Orthorhombic Ru2O3 from first principles

This crystal was built from Fe2O3 (Cmcm) by replacing Fe by Ru.

Structure relaxed by r2SCAN in the program VASP. Relaxed separately: PBEsol (VASP) and the machine-learned potential PET-OMat-S.

Computing times, on virtual CPUs of a shared Intel Xeon server
Method | k-points | One run
r2SCAN (VASP) | 12×12×5 | not given
r2SCAN (GPAW) | 12×12×5 | 9.7 min on 8 CPUs
PBEsol (VASP) | 12×12×5 | not given
MS-B86bl (VASP) | 12×12×5 | not given
HSE06 (VASP) | 7×7×3 | not given
PET-OMat-S | n/a | under 1 s on 1 CPU
PBEsol+DMFT (w2dynamics) | 12×12×6 | not given
One run is the wall time to compute the 10-atom cell from scratch, at fixed geometry with those k-points, plus any analysis of its bands, orbitals and charges, which differs between methods. DMFT's k-points and times are for primitive cells, which can have fewer atoms, and one run covers its bands and all the iterations of its loop.

The cell's proportions changed by 25% as it relaxed. A machine-learned potential finds that this structure, once disturbed, distorts and gains at least 216 meV per atom. The density of states is a broadened average over interpolated bands, and can be 20% or more from the value at the Fermi level itself.

{"space_group": "Cmcm (No. 63)", "abc_angstrom": [3.305, 9.056, 7], "angles": [90, 90, 90], "sites": [["O", "4c", 0, 0.1096, 0.25], ["O", "8f", 0, 0.3632, 0.0112], ["Ru", "4a", 0, 0, 0], ["Ru", "4c", 0, 0.7323, 0.25]]}

Property | r2SCAN | PBEsol | PET-OMat-S
Formation energy (eV/atom) | −0.591 | −0.493 | n/a
Volume per atom (Å³) | 10.48 | 10.25 | 10.45
Density of states at E_F (states/eV per atom) | 0.58 | 0.70 | n/a

It has no band gap in r2SCAN, and the states at the Fermi level are mainly Ru d. Dynamical mean-field theory (PBEsol+DMFT in w2dynamics; U = 4.8 eV and J = 0.62 eV on Ru d; a static U of 8 eV on O p) describes the paramagnet at 600 K. Such results depend on U and J, and some true Mott insulators stay metals. The paramagnet is a Fermi liquid. It has a mass enhancement of 1.4 and no large unscreened d moment.

At 0 K, PET-OMat-S finds it unstable, with imaginary vibration at the zone centre (down to 125i cm⁻¹).